Relaxed structures: Mn2ClI5

In Mn2ClI5, a fraction x of the Cl atoms was replaced by Br. Every composition used one cell of 16 atoms with 2 of these sites, and the atoms and the lattice relaxed.

Mn4BrClI10 (Imm2), spin-polarized, unstable to distortion according to a learned potential, relaxed in rev-vdW-DF2 (VASP):
{"group": "Imm2", "cell": {"a": 11.92, "b": 12.9, "c": 6.746}, "sites": [["Br", "2a", 0, 0, 0.7025], ["Cl", "2b", 0, 0.5, 0.7323], ["I", "4c", 0.1611, 0.5, 0.1799], ["I", "4c", 0.1621, 0, 0.1691], ["I", "4d", 0, 0.249, 0.3237], ["I", "8e", 0.16, 0.2525, 0.829], ["Mn", "4d", 0, 0.1245, 0.9969], ["Mn", "4d", 0, 0.3778, 0.0006]]}

Mn2BrI5 (Amm2), spin-polarized, relaxed in r2SCAN+rVV10 (VASP):
{"group": "Amm2", "cell": {"a": 6.616, "b": 11.973, "c": 6.793}, "sites": [["Br", "2b", 0.5, 0, 0.2923], ["I", "2a", 0, 0, 0.6753], ["I", "4d", 0, 0.1598, 0.1663], ["I", "4e", 0.5, 0.1609, 0.8268], ["Mn", "4c", 0.2537, 0, 0.0003]]}

Mn2BrI5 (Amm2), spin-polarized, relaxed in rev-vdW-DF2 (VASP):
{"group": "Amm2", "cell": {"a": 6.475, "b": 11.91, "c": 6.768}, "sites": [["Br", "2b", 0.5, 0, 0.2936], ["I", "2a", 0, 0, 0.674], ["I", "4d", 0, 0.1605, 0.1668], ["I", "4e", 0.5, 0.1616, 0.8273], ["Mn", "4c", 0.2524, 0, 0.9993]]}
